Relaxed structures: CuGaS2

The amount of Mg in strained CuGaS2 was varied, by putting it in place of one Cu atom in cells of 36 and 16 atoms. In each cell the atoms and the lattice normal to the strained plane relaxed.

Mg substituting for Cu in CuGaS2 (Cm), under -1% of biaxial strain in the (10-10) plane, 11.1% Mg, relaxed in PBE:
36
Lattice="-5.6428 -6.17 -3.3837 -5.6428 6.17 3.3837 0 6.1577 -6.7441" pbc="T T T"
Ga -5.643 2.927 -7.869
S -5.643 0.699 -7.834
S -5.643 -2.228 -5.655
S -9.395 3.938 -5.652
S -1.891 3.938 -5.652
Cu -5.643 0.101 -5.627
S -5.643 3.928 -5.648
Cu -9.407 6.247 -5.579
Cu -5.643 6.244 -5.628
Cu -1.879 6.247 -5.579
S -7.523 0.702 -4.465
S -3.762 0.702 -4.465
Ga -7.517 2.929 -4.509
Ga -3.768 2.929 -4.509
S -7.513 6.856 -4.463
S -3.772 6.856 -4.463
Ga -7.57 9.074 -4.468
Ga -3.716 9.074 -4.468
S -7.522 -2.223 -2.27
S -3.763 -2.223 -2.27
Cu -7.498 0.088 -2.273
Cu -3.788 0.088 -2.273
S -7.519 3.939 -2.28
S -3.766 3.939 -2.28
Cu -7.563 6.248 -2.269
Cu -3.723 6.248 -2.269
Ga -5.643 2.908 -1.184
S -5.643 6.937 -1.202
S -5.643 0.692 -1.086
Ga -9.393 3.011 -1.112
Ga -1.893 3.011 -1.112
Ga -5.643 9.177 -1.137
S -9.31 0.772 -1.028
S -1.975 0.772 -1.028
S -5.643 3.821 1.1
Mg -5.643 6.341 1.127

Mg substituting for Cu in CuGaS2 (Cm), under -1% of biaxial strain in the (10-10) plane, 25% Mg, relaxed in PBE:
16
Lattice="-3.7619 -6.1659 -0.0194 3.7619 -6.1659 -0.0194 3.7619 0.0206 6.9172" pbc="T T T"
S 1.873 -8.401 1.087
Cu -1.915 -6.092 1.136
Cu 1.915 -6.092 1.136
S 1.889 -2.235 1.106
Ga 0 -9.405 2.237
S 0 -5.394 2.222
S 3.762 -5.479 2.343
Ga 0 -3.138 2.286
S 3.762 -8.41 4.541
Cu 3.762 -6.079 4.553
Mg 0 -5.985 4.566
S 3.762 -2.339 4.554
Ga 1.907 -9.316 5.782
S 1.962 -5.404 5.847
S 5.562 -5.404 5.847
Ga 1.855 -3.15 5.801
